Monoclinic TlCr2CoO6 from first principles

The starting structure is that of NaCo3O6 (C2/m), with the Co on one of its sites replaced by Cr, and Na replaced by Tl.

VASP relaxed the atoms and the lattice in PBE+U, with PBE PAW potentials (O, Cr_pv, Co, Tl_d), a 520 eV cutoff, Gaussian smearing of 0.05 eV, U = 3.7 eV on Cr d, U = 3.32 eV on Co d and 5×5×4 k-points along the computed cell's own vectors. r2SCAN was run once at that geometry, with no U, from the same starting spins. Its potential for Cr has the 3p shell in the core. The spins are collinear and spin–orbit coupling is left out, so no moment has an orbital part. An atom's moment is the part within a sphere round it, so the atoms' moments needn't add up to the cell's. In a test, such moments on V to Ni lay typically 0.2 to 0.4 μB from measured ordered moments. In a test, a search of spin orders like the one below ended with antiparallel spins for three in four known antiferromagnets, and with parallel ones for seven in eight ferromagnets.

Computing times, on virtual CPUs of a shared Intel Xeon server
Method | k-points | Work | Runs | Total CPU time
PBE+U (VASP) | 5×5×4 | 1 cell of 10 atoms, relaxed | 27 | 22 h
r2SCAN (VASP) | 5×5×4 | 1 cell of 10 atoms, fixed geometry | 1 | 6.1 min
A total includes any relaxation, mostly from another method's geometry, and further runs for band edges, spin states, other properties or references, whose cells and meshes can differ.

The PBE+U formation energy is against the pure elements, each relaxed by the same method but with no U on Cr or Co. It includes the fitted corrections of Wang et al. (2021) that the Materials Project uses: −0.687 eV for each O, −1.999 eV for each Cr and −1.638 eV for each Co. In a test on known compounds, such values lay typically 0.05 eV per atom from measured enthalpies, and over 0.18 in one case of ten. It doesn't show whether the crystal is stable against other compounds.

Net spin moment of the 10-atom cell: PBE+U gives 0.00 μB, r2SCAN gives 0.00 μB
Formation energy: PBE+U gives −1.726 eV/atom
Volume: PBE+U gives 12.32 Å³ per atom

In PBE+U the state given has antiparallel spins that cancel, and a gap at the computed k-points. Its spins started with sizes of 4 μB on Cr. The crystal was first relaxed from a start with parallel spins, and two other patterns of signs were then tried at that geometry. The lower lay 24 meV per atom of Cr below the first state, so it was relaxed in its turn and is the one given. The first had parallel spins, with a net moment of 6.00 μB for this cell. An order that wasn't tried may lie lower. The same was done from high starting moments on Co, which ended 44 meV per atom higher, with up to 3.0 μB on Co. The relaxation kept the symmetry of the atoms and their starting spins. Any distortions of under 0.02 Å were then averaged out.

The crystal is monoclinic (C2/m). Its 10-atom cell in POSCAR format:
TlCr2CoO6
1.0
2.5291 -4.4117 -0.041
2.5291 4.4117 -0.041
-1.7722 0 5.5476
O Cr Co Tl
6 2 1 1
Direct
0.2339 0.2339 0.6894
0.7661 0.7661 0.3106
0.8888 0.5795 0.6894
0.5795 0.8888 0.6894
0.1112 0.4205 0.3106
0.4205 0.1112 0.3106
0.8328 0.1672 0.5
0.1672 0.8328 0.5
0.5 0.5 0.5
0 0 0

Spin moments in μB, in the same order of atoms:
PBE+U: 0.00 0.00 0.02 −0.02 −0.02 0.02 2.90 −2.90 0.00 0.00
r2SCAN: 0.00 0.00 0.03 −0.03 −0.03 0.03 2.80 −2.80 0.00 0.00